InGaSb2 (Cm)

The starting structure is that of InSb (I-4m2), with half of the In replaced by Ga in one ordered arrangement.

The DFT code relaxed the cell in PBEsol, with the DFT code's soft PAW datasets, plane waves to 420 eV, Gaussian smearing of 0.1 eV. A copy was also relaxed with the machine-learned potential PET-OMat-S and r2SCAN.

Computing times, on virtual CPUs of a shared Intel Xeon (Granite Rapids) server
Method | k-points | One run
PBEsol | 9×9×7 | 2.5 min on 1 CPU
r2SCAN | 9×9×7 | 2.3 min on 1 CPU
PET-OMat-S | n/a | under 1 s on 1 CPU
One run is the wall time to compute the 4-atom cell from scratch, at fixed geometry with those k-points, plus any analysis of its bands, orbitals and charges, which differs between methods.

The density of states is a broadened average over interpolated bands, and can be 20% or more from the value at the Fermi level itself. The Fermi velocity is from interpolated bands, which at times puts it 10 to 20% too low.

The crystal is monoclinic (Cm). Its primitive cell in extended XYZ format, in Å:
4
Lattice="3.1557 -2.8619 -0.0124 3.1557 2.8619 -0.0124 -3.0011 0 5.5007" pbc="T T T"
Ga 2.858 0 0.454
In 1.344 0 3.452
Sb 0.052 0 0.246
Sb 4.618 0 2.675

Property | Method and value
Formation energy (eV/atom) | PBEsol gives −0.002, PET-OMat-S gives 0.015, r2SCAN gives 0.016
Volume per atom (Å³) | PBEsol gives 24.79, PET-OMat-S gives 26.38, r2SCAN gives 25.58
Bulk modulus (GPa) | PET-OMat-S gives 45
Density of states at E_F (states/eV per atom) | PBEsol gives 0.39, r2SCAN gives 0.38
Highest phonon at Γ (cm⁻¹) | PBEsol gives 146, PET-OMat-S gives 128
Mean Fermi velocity (10⁵ m/s) | PBEsol gives 9.1, r2SCAN gives 9.2

It has no band gap in PBEsol.

At 0 K, PBEsol finds no imaginary vibration at the zone centre.